Relaxed structures: Ca2SnBiO6

One point defect at a time was put into Ca2SnBiO6: Ca vacancy (site 1 of 2); Sn-on-Ca antisite (site 1 of 2); Ca interstitial. The perfect cell has 30 atoms. Its lattice was held, and the atoms relaxed.

Ca2SnBiO6 (R3), relaxed in r2SCAN:
{"group": "R3", "cell": {"a": 5.729, "c": 14.641}, "sites": [["Bi", "3a", 0, 0, 0.2195], ["Ca", "3a", 0, 0, 0.4957], ["Ca", "3a", 0, 0, 0.9984], ["O", "9b", 0.0617, 0.3401, 0.784], ["O", "9b", 0.0727, 0.7062, 0.2897], ["Sn", "3a", 0, 0, 0.7164]]}

Ca2SnBiO6 (R3), relaxed in r2SCAN+SOC:
{"group": "R3", "cell": {"a": 5.729, "c": 14.65}, "sites": [["Bi", "3a", 0, 0, 0.2198], ["Ca", "3a", 0, 0, 0.4958], ["Ca", "3a", 0, 0, 0.9989], ["O", "9b", 0.0611, 0.34, 0.7838], ["O", "9b", 0.0726, 0.7058, 0.2897], ["Sn", "3a", 0, 0, 0.7165]]}

A neutral Ca vacancy (site 1 of 2) in Ca2SnBiO6 (R3), 30-atom cell, relaxed in r2SCAN:
29
Lattice="-2.8645 -4.9615 0 -2.8645 4.9615 0 0 0 -14.6414" pbc="T T T"
O -1.754 -2.799 -14.02
O -4.412 -2.043 -14.02
O -2.428 -0.119 -14.02
Bi -2.865 1.654 -13.033
Ca -2.865 -1.654 -12.194
O -3.934 0.373 -11.465
O -1.22 1.368 -11.465
O -3.439 3.221 -11.465
Sn 0 0 -10.517
Ca -2.865 1.654 -9.709
O -2.296 -3.437 -9.078
O -4.693 -1.254 -9.078
O -1.604 -0.27 -9.078
Bi -2.865 -1.654 -7.987
Ca 0 0 -7.183
O -3.969 -2.961 -6.602
O -1.181 -1.957 -6.602
O -3.444 -0.044 -6.602
Sn -2.865 1.654 -5.578
Ca -2.865 -1.654 -4.369
O -1.768 0.425 -4.24
O -4.476 1.319 -4.24
O -2.349 3.217 -4.24
Bi 0 0 -3.06
Ca -2.865 1.654 -2.323
O -3.425 -3.184 -2.026
O -1.259 -1.374 -2.026
O -3.909 -0.403 -2.026
Sn -2.865 -1.654 -0.711

A neutral Ca vacancy (site 1 of 2) in Ca2SnBiO6 (R3), 30-atom cell, relaxed in PBEsol:
29
Lattice="-2.8587 -4.9514 0 -2.8587 4.9514 0 0 0 -14.6506" pbc="T T T"
O -1.786 -2.816 -14.001
O -4.404 -1.997 -14.001
O -2.386 -0.139 -14.001
Bi -2.859 1.65 -13.045
Ca -2.859 -1.65 -12.202
O -3.908 0.362 -11.463
O -1.218 1.386 -11.463
O -3.45 3.203 -11.463
Sn 0 0 -10.53
Ca -2.859 1.65 -9.73
O -2.271 -3.44 -9.076
O -4.703 -1.265 -9.076
O -1.603 -0.246 -9.076
Bi -2.859 -1.65 -7.996
Ca 0 0 -7.21
O -3.938 -2.968 -6.598
O -1.178 -1.926 -6.598
O -3.46 -0.057 -6.598
Sn -2.859 1.65 -5.598
Ca -2.859 -1.65 -4.387
O -1.779 0.415 -4.241
O -4.468 1.334 -4.241
O -2.328 3.203 -4.241
Bi 0 0 -3.063
Ca -2.859 1.65 -2.385
O -3.442 -3.17 -2.032
O -1.251 -1.396 -2.032
O -3.883 -0.385 -2.032
Sn -2.859 -1.65 -0.712

A neutral Ca vacancy (site 1 of 2) in Ca2SnBiO6 (R3), 30-atom cell, relaxed in r2SCAN+SOC:
29
Lattice="-2.8644 -4.9614 0 -2.8644 4.9614 0 0 0 -14.65" pbc="T T T"
O -1.756 -2.801 -14.029
O -4.412 -2.04 -14.029
O -2.425 -0.121 -14.029
Bi -2.864 1.654 -13.048
Ca -2.864 -1.654 -12.204
O -3.934 0.369 -11.468
O -1.217 1.371 -11.468
O -3.443 3.222 -11.468
Sn 0 0 -10.524
Ca -2.864 1.654 -9.723
O -2.293 -3.439 -9.078
O -4.696 -1.256 -9.078
O -1.604 -0.266 -9.078
Bi -2.864 -1.654 -7.995
Ca 0 0 -7.186
O -3.965 -2.959 -6.598
O -1.184 -1.954 -6.598
O -3.444 -0.048 -6.598
Sn -2.864 1.654 -5.581
Ca -2.864 -1.654 -4.403
O -1.769 0.425 -4.242
O -4.477 1.32 -4.242
O -2.348 3.217 -4.242
Bi 0 0 -3.059
Ca -2.864 1.654 -2.333
O -3.428 -3.186 -2.024
O -1.256 -1.375 -2.024
O -3.91 -0.4 -2.024
Sn -2.864 -1.654 -0.715

A neutral Sn-on-Ca antisite (site 1 of 2) in Ca2SnBiO6 (R3), 30-atom cell, relaxed in r2SCAN:
30
Lattice="-2.8645 -4.9615 0 -2.8645 4.9615 0 0 0 -14.6414" pbc="T T T"
O -2.303 -3.213 -13.859
O -4.496 -1.361 -13.859
O -1.795 -0.388 -13.859
Bi -2.865 1.654 -12.946
Ca -2.865 -1.654 -11.972
O -3.903 0.333 -11.44
O -1.201 1.415 -11.44
O -3.489 3.214 -11.44
Sn 0 0 -10.58
Ca -2.865 1.654 -9.693
O -2.263 -3.468 -9.188
O -4.736 -1.268 -9.188
O -1.595 -0.226 -9.188
Bi -2.865 -1.654 -8.179
Ca 0 0 -7.384
O -3.964 -3.037 -6.691
O -1.117 -1.915 -6.691
O -3.512 -0.01 -6.691
Sn -2.865 1.654 -5.677
Ca -2.865 -1.654 -5.033
O -1.974 0.32 -4.306
O -4.465 1.55 -4.306
O -2.154 3.092 -4.306
Bi 0 0 -3.425
Ca -2.865 1.654 -2.458
O -3.594 -3.375 -1.482
O -1.009 -1.425 -1.482
O -3.99 -0.162 -1.482
Sn -2.865 -1.654 -0.532
Sn 0 0 -0.171

A neutral Sn-on-Ca antisite (site 1 of 2) in Ca2SnBiO6 (R3), 30-atom cell, relaxed in PBEsol:
30
Lattice="-2.8587 -4.9514 0 -2.8587 4.9514 0 0 0 -14.6506" pbc="T T T"
O -2.285 -3.202 -13.872
O -4.489 -1.372 -13.872
O -1.802 -0.378 -13.872
Bi -2.859 1.65 -12.963
Ca -2.859 -1.65 -11.998
O -3.882 0.317 -11.445
O -1.192 1.431 -11.445
O -3.502 3.204 -11.445
Sn 0 0 -10.585
Ca -2.859 1.65 -9.719
O -2.236 -3.469 -9.181
O -4.745 -1.28 -9.181
O -1.595 -0.202 -9.181
Bi -2.859 -1.65 -8.179
Ca 0 0 -7.395
O -3.937 -3.038 -6.681
O -1.118 -1.891 -6.681
O -3.521 -0.022 -6.681
Sn -2.859 1.65 -5.678
Ca -2.859 -1.65 -5.036
O -1.988 0.309 -4.289
O -4.456 1.567 -4.289
O -2.132 3.075 -4.289
Bi 0 0 -3.423
Ca -2.859 1.65 -2.476
O -3.59 -3.376 -1.499
O -0.999 -1.421 -1.499
O -3.988 -0.155 -1.499
Sn -2.859 -1.65 -0.551
Sn 0 0 -0.179

A neutral Sn-on-Ca antisite (site 1 of 2) in Ca2SnBiO6 (R3), 30-atom cell, relaxed in r2SCAN+SOC:
30
Lattice="-2.8644 -4.9614 0 -2.8644 4.9614 0 0 0 -14.65" pbc="T T T"
O -2.311 -3.215 -13.86
O -4.493 -1.352 -13.86
O -1.789 -0.394 -13.86
Bi -2.864 1.654 -12.954
Ca -2.864 -1.654 -11.99
O -3.9 0.333 -11.441
O -1.203 1.418 -11.441
O -3.491 3.211 -11.441
Sn 0 0 -10.591
Ca -2.864 1.654 -9.699
O -2.263 -3.469 -9.195
O -4.737 -1.267 -9.195
O -1.593 -0.225 -9.195
Bi -2.864 -1.654 -8.192
Ca 0 0 -7.39
O -3.964 -3.039 -6.696
O -1.115 -1.913 -6.696
O -3.515 -0.009 -6.696
Sn -2.864 1.654 -5.686
Ca -2.864 -1.654 -5.045
O -1.972 0.32 -4.314
O -4.465 1.548 -4.314
O -2.156 3.093 -4.314
Bi 0 0 -3.434
Ca -2.864 1.654 -2.454
O -3.6 -3.371 -1.475
O -1.009 -1.432 -1.475
O -3.984 -0.158 -1.475
Sn -2.864 -1.654 -0.527
Sn 0 0 -0.173

A neutral Ca interstitial in Ca2SnBiO6 (R3), 30-atom cell, relaxed in r2SCAN:
31
Lattice="-2.8645 -4.9615 0 -2.8645 4.9615 0 0 0 -14.6414" pbc="T T T"
O -2.136 -3.128 -13.902
O -4.505 -1.548 -13.902
O -1.952 -0.286 -13.902
Bi -2.865 1.654 -13.131
Ca 0 0 -12.765
Ca -2.865 -1.654 -12.023
O -4.026 0.207 -11.304
O -1.031 1.372 -11.304
O -3.537 3.383 -11.304
Sn 0 0 -10.055
Ca -2.865 1.654 -9.794
O -2.067 -3.541 -8.86
O -4.898 -1.4 -8.86
O -1.629 -0.02 -8.86
Bi -2.865 -1.654 -8.05
Ca 0 0 -6.98
O -3.907 -2.965 -6.61
O -1.208 -1.902 -6.61
O -3.478 -0.095 -6.61
Sn -2.865 1.654 -5.782
Ca -2.865 -1.654 -4.841
O -1.855 0.374 -4.471
O -4.478 1.419 -4.471
O -2.261 3.168 -4.471
Bi 0 0 -3.498
Ca -2.865 1.654 -2.606
O -3.688 -3.168 -1.721
O -1.142 -1.61 -1.721
O -3.764 -0.184 -1.721
Sn -2.865 -1.654 -0.686
Ca 0 0 -0.702

A neutral Ca interstitial in Ca2SnBiO6 (R3), 30-atom cell, relaxed in PBEsol:
31
Lattice="-2.8587 -4.9514 0 -2.8587 4.9514 0 0 0 -14.6506" pbc="T T T"
O -2.137 -3.127 -13.91
O -4.498 -1.537 -13.91
O -1.94 -0.287 -13.91
Bi -2.859 1.65 -13.129
Ca 0 0 -12.768
Ca -2.859 -1.65 -12.056
O -4.007 0.204 -11.324
O -1.032 1.379 -11.324
O -3.537 3.368 -11.324
Sn 0 0 -10.061
Ca -2.859 1.65 -9.818
O -1.631 0.004 -8.86
O -4.898 1.41 -8.86
O -2.047 3.537 -8.86
Bi -2.859 -1.65 -8.054
Ca 0 0 -6.997
O -3.883 -2.97 -6.6
O -1.204 -1.878 -6.6
O -3.489 -0.104 -6.6
Sn -2.859 1.65 -5.78
Ca -2.859 -1.65 -4.847
O -1.874 0.362 -4.453
O -4.467 1.442 -4.453
O -2.235 3.148 -4.453
Bi 0 0 -3.495
Ca -2.859 1.65 -2.61
O -3.673 -3.179 -1.736
O -1.128 -1.591 -1.736
O -3.776 -0.181 -1.736
Sn -2.859 -1.65 -0.7
Ca 0 0 -0.695

A neutral Ca interstitial in Ca2SnBiO6 (R3), 30-atom cell, relaxed in r2SCAN+SOC:
31
Lattice="-2.8644 -4.9614 0 -2.8644 4.9614 0 0 0 -14.65" pbc="T T T"
O -2.138 -3.13 -13.912
O -4.506 -1.545 -13.912
O -1.95 -0.286 -13.912
Bi -2.864 1.654 -13.161
Ca 0 0 -12.765
Ca -2.864 -1.654 -12.028
O -4.028 0.191 -11.298
O -1.015 1.377 -11.298
O -3.55 3.393 -11.298
Sn 0 0 -10.05
Ca -2.864 1.654 -9.819
O -2.054 -3.55 -8.849
O -4.912 -1.407 -8.849
O -1.627 -0.003 -8.849
Bi -2.864 -1.654 -8.066
Ca 0 0 -6.98
O -3.902 -2.959 -6.612
O -1.215 -1.9 -6.612
O -3.476 -0.102 -6.612
Sn -2.864 1.654 -5.803
Ca -2.864 -1.654 -4.853
O -1.849 0.377 -4.483
O -4.478 1.413 -4.483
O -2.266 3.171 -4.483
Bi 0 0 -3.511
Ca -2.864 1.654 -2.614
O -3.701 -3.162 -1.713
O -1.14 -1.624 -1.713
O -3.752 -0.175 -1.713
Sn -2.864 -1.654 -0.689
Ca 0 0 -0.713
